As4S7 (P-1)

This crystal was built from Bi4O7 (P-1) by replacing Bi by As, then replacing O by S.

Method
The geometry is from r2SCAN+D3(BJ) (our DFT code, 500 eV cutoff) under symmetry constraints. Single-point runs followed with the hybrid HSE06+D3(BJ) (VASP).

Computing times, on virtual CPUs of a shared AMD EPYC server
Method | k-points | One run
r2SCAN+D3(BJ) (our DFT code) | 4×4×4 | 2.3 min on 2 CPUs
HLE17 (VASP) | 4×4×4 | not given
PBEsol0 (VASP) | 2×2×2 | not given
HSE06+D3(BJ) (VASP) | 2×2×2 | not given
One run is the wall time to compute the 22-atom cell from scratch, at fixed geometry with those k-points, plus any analysis of its bands, orbitals and charges, which differs between methods.

The cell's proportions changed by 29% as it relaxed. A machine-learned potential finds that this structure, once disturbed, distorts and gains at least 81 meV per atom. The formation energy's elemental references include the S8 molecule.

Structure
data_As4S7
_symmetry_space_group_name_H-M 'P-1'
_symmetry_Int_Tables_number 2
_cell_length_a 8.261
_cell_length_b 8.262
_cell_length_c 8.685
_cell_angle_alpha 69.88
_cell_angle_beta 73.89
_cell_angle_gamma 78.5
loop_
_atom_site_label
_atom_site_fract_x
_atom_site_fract_y
_atom_site_fract_z
S1 0.8085 0.2695 0.0842
S2 0.0616 0.5511 0.6787
S3 0.1132 0.1266 0.6732
S4 0.2886 0.4885 0.0484
S5 0.2473 0.0687 0.0826
S6 0.4717 0.3254 0.6638
S7 0.4732 0.1352 0.3283
As1 0 0 0
As2 0 0.5 0
As3 0.2354 0.3851 0.5488
As4 0.6864 0.066 0.4639
As5 0.5533 0.7614 0.0613

Properties
Property | r2SCAN+D3(BJ) | HSE06+D3(BJ)
Band gap (eV) | 0.41 | 0.79
Formation energy (eV/atom) | −0.031 | n/a
Volume per atom (Å³) | 24.14 | n/a

In r2SCAN+D3(BJ) the valence edge is mainly S p; the conduction edge is mainly As p and S p. The hybrid PBEsol0 in the program VASP disagrees on the band gap, giving 1.37 eV.

Stability
At 0 K, r2SCAN+D3(BJ) finds it unstable, with imaginary vibration at the zone centre (down to 96i cm⁻¹).